Relaxed structures: La2ScFeO6

Hydrostatic pressure was applied to La2ScFeO6. The atoms and the lattice relaxed at each pressure.

La2ScFeO6 (P4/mmm), at 3 GPa, spin-polarized, relaxed in PBE (GPAW):
{"group": "P4/mmm", "cell": {"a": 3.96, "c": 7.819}, "sites": [["Fe", "1a", 0, 0, 0], ["La", "2h", 0.5, 0.5, 0.2414], ["O", "2e", 0, 0.5, 0.5], ["O", "2f", 0, 0.5, 0], ["O", "2g", 0, 0, 0.2391], ["Sc", "1b", 0, 0, 0.5]]}

La2ScFeO6 (P4/mmm), at 6 GPa, spin-polarized, relaxed in PBE (GPAW):
{"group": "P4/mmm", "cell": {"a": 3.937, "c": 7.78}, "sites": [["Fe", "1a", 0, 0, 0], ["La", "2h", 0.5, 0.5, 0.2417], ["O", "2e", 0, 0.5, 0.5], ["O", "2f", 0, 0.5, 0], ["O", "2g", 0, 0, 0.2392], ["Sc", "1b", 0, 0, 0.5]]}

La2ScFeO6 (P4/mmm), at 9 GPa, spin-polarized, relaxed in PBE (GPAW):
{"group": "P4/mmm", "cell": {"a": 3.917, "c": 7.743}, "sites": [["Fe", "1a", 0, 0, 0], ["La", "2h", 0.5, 0.5, 0.242], ["O", "2e", 0, 0.5, 0.5], ["O", "2f", 0, 0.5, 0], ["O", "2g", 0, 0, 0.2393], ["Sc", "1b", 0, 0, 0.5]]}
